Relaxed structures: FePtNi2

In FePtNi2, every Fe atom was replaced by Mn, Co or Pd. Each began in the structure of FePtNi2, and the atoms and the lattice relaxed within its symmetry.

FePtNi2 (P4/mmm), spin-polarized, relaxed in LDA (VASP):
{"group": "P4/mmm", "cell": {"a": 3.603, "c": 3.581}, "sites": [["Fe", "1a", 0, 0, 0], ["Ni", "2e", 0, 0.5, 0.5], ["Pt", "1c", 0.5, 0.5, 0]]}

FePtNi2 (P4/mmm), spin-polarized, relaxed in HSE06 (our DFT code):
{"group": "P4/mmm", "cell": {"a": 3.654, "c": 3.769}, "sites": [["Fe", "1a", 0, 0, 0], ["Ni", "2e", 0, 0.5, 0.5], ["Pt", "1c", 0.5, 0.5, 0]]}

CoPtNi2 (P4/mmm), spin-polarized, relaxed in HSE06 (our DFT code) (doubtful: it relaxed to a cell whose proportions differ from the given one's by over 8%):
{"group": "P4/mmm", "cell": {"a": 3.603, "c": 3.953}, "sites": [["Co", "1a", 0, 0, 0], ["Ni", "2e", 0, 0.5, 0.5], ["Pt", "1c", 0.5, 0.5, 0]]}

PdPtNi2 (P4/mmm), spin-polarized, relaxed in LDA (VASP) (doubtful):
{"group": "P4/mmm", "cell": {"a": 3.752, "c": 3.518}, "sites": [["Ni", "2e", 0, 0.5, 0.5], ["Pd", "1a", 0, 0, 0], ["Pt", "1c", 0.5, 0.5, 0]]}

PdPtNi2 (P4/mmm), held on the lattice of FePtNi2, spin-polarized, relaxed in r2SCAN (our DFT code):
{"group": "P4/mmm", "cell": {"a": 3.659, "c": 3.66}, "sites": [["Ni", "2e", 0, 0.5, 0.5], ["Pd", "1a", 0, 0, 0], ["Pt", "1c", 0.5, 0.5, 0]]}

PdPtNi2 (P4/mmm), held on the lattice of FePtNi2, spin-polarized, relaxed in PBEsol (our DFT code):
{"group": "P4/mmm", "cell": {"a": 3.636, "c": 3.617}, "sites": [["Ni", "2e", 0, 0.5, 0.5], ["Pd", "1a", 0, 0, 0], ["Pt", "1c", 0.5, 0.5, 0]]}

PdPtNi2 (P4/mmm), held on the lattice of FePtNi2, spin-polarized, relaxed in LDA (VASP) (doubtful):
{"group": "P4/mmm", "cell": {"a": 3.603, "c": 3.581}, "sites": [["Ni", "2e", 0, 0.5, 0.5], ["Pd", "1a", 0, 0, 0], ["Pt", "1c", 0.5, 0.5, 0]]}

PdPtNi2 (P4/mmm), held on the lattice of FePtNi2, spin-polarized, relaxed in HSE06 (our DFT code):
{"group": "P4/mmm", "cell": {"a": 3.654, "c": 3.769}, "sites": [["Ni", "2e", 0, 0.5, 0.5], ["Pd", "1a", 0, 0, 0], ["Pt", "1c", 0.5, 0.5, 0]]}
